Pt4Cu5Al (P-1)

The starting structure is a calculated one from the Alexandria database (agm006077448).

Method
The geometry is from r2SCAN (our DFT code, 500 eV cutoff) under symmetry constraints. Single-point runs followed with the hybrid HSE06 (our DFT code). Values from PBEsol (our DFT code) and the machine-learned potential MACE-MPA-0 follow a separate relaxation.

Computing times, on virtual CPUs of a shared AMD EPYC server
Method | k-points | One run
r2SCAN (our DFT code) | 7×6×5 | 2.5 min on 1 CPU
r2SCAN (VASP) | 7×6×5 | not given
PBEsol (our DFT code) | 7×6×5 | 97 s on 1 CPU
r2SCAN+SOC (our DFT code) | 7×6×5 | 2.4 min on 4 CPUs
HSE06 (our DFT code) | 7×6×5 | 3.6 min on 6 CPUs
HSEsol (our DFT code) | 7×6×5 | 2.5 min on 6 CPUs
MACE-MPA-0 | n/a | under 1 s on 1 CPU
One run is the wall time to compute the 10-atom cell from scratch, at fixed geometry with those k-points, plus any analysis of its bands, orbitals and charges, which differs between methods.

HSE06 tends to make a metal's bands too wide and its moments too large, so a GGA is often nearer to measurement. The density of states is a broadened average over interpolated bands, and can be 20% or more from the value at the Fermi level itself.

Structure
The crystal is triclinic (P-1). Its primitive cell in POSCAR format:
Pt4Cu5Al
1.0
4.426 -0.0111 0.0066
1.0239 5.1747 0.0071
1.6728 1.1772 5.7796
Al Cu Pt
1 5 4
Direct
0 0.5 0
0 0 0
0.2113 0.2881 0.6012
0.7887 0.7119 0.3988
0.4103 0.0908 0.1975
0.5897 0.9092 0.8025
0.1854 0.7949 0.6112
0.8146 0.2051 0.3888
0.3858 0.6028 0.1985
0.6142 0.3972 0.8015

Stability
At 0 K, PBEsol finds no imaginary vibration at the zone centre.

Properties
Formation energy (eV/atom): r2SCAN gives −0.379, PBEsol gives −0.343, MACE-MPA-0 gives −0.346
Volume per atom (Å³): r2SCAN gives 13.24, PBEsol gives 13.06, MACE-MPA-0 gives 13.64
Bulk modulus (GPa): PBEsol gives 211, MACE-MPA-0 gives 171
Density of states at E_F (states/eV per atom): r2SCAN gives 0.32, HSE06 gives 0.23, PBEsol gives 0.35
Shear modulus (GPa): PBEsol gives 67, MACE-MPA-0 gives 58
Debye temperature from elasticity (K): PBEsol gives 307, MACE-MPA-0 gives 288
Highest phonon at Γ (cm⁻¹): PBEsol gives 324, MACE-MPA-0 gives 290

It has no band gap in r2SCAN, and the states at the Fermi level are mainly Pt d and Cu d. It has none in HSE06 or HSEsol either.